Trigonal Ti3NO3 from first principles

This crystal was derived from Al3NO3 (R-3m) by replacing Al by Ti.

Structure relaxed by PBEsol in the program Quantum ESPRESSO. Relaxed separately: the machine-learned potential MACE-MPA-0.

Computing times, on virtual CPUs of a shared server
Method | k-points | One run
PBEsol (Quantum ESPRESSO) | 7×7×7 | 1.9 min on 6 CPUs
r2SCAN (VASP) | 7×7×7 | not given
MACE-MPA-0 | n/a | under 1 s on 1 CPU
One run is the wall time to compute the 14-atom cell from scratch, at fixed geometry with those k-points, plus any analysis of its bands, orbitals and charges, which differs between methods.

A machine-learned potential finds that this structure, once disturbed, distorts and gains at least 13 meV per atom. The density of states is a broadened average over interpolated bands, and can be 20% or more from the value at the Fermi level itself.

The crystal is trigonal (R-3m). Its primitive cell in fractional coordinates:
a, b, c = 5.899, 5.899, 5.899 Å; α, β, γ = 61.25°, 61.25°, 61.25°
N 0.7461 0.7461 0.7461
N 0.2539 0.2539 0.2539
O 0.7455 0.2613 0.7455
O 0.2613 0.7455 0.7455
O 0.7455 0.7455 0.2613
O 0.2545 0.7387 0.2545
O 0.7387 0.2545 0.2545
O 0.2545 0.2545 0.7387
Ti 0.1257 0.1257 0.1257
Ti 0.8743 0.8743 0.8743
Ti 0.5 0.5 0.5
Ti 0.5 0 0.5
Ti 0 0.5 0.5
Ti 0.5 0.5 0

Method | Formation energy (eV/atom) | Volume per atom (Å³) | Bulk modulus (GPa) | Density of states within 0.4 eV of E_F (states/eV per atom)
PBEsol | −2.541 | 10.66 | n/a | 0.54
MACE-MPA-0 | −2.545 | 11.01 | 183 | n/a

It has no band gap in PBEsol, and the states at the Fermi level are mainly Ti d.

At 0 K, MACE-MPA-0 finds it unstable, with imaginary vibration at the zone centre (down to 63i cm⁻¹).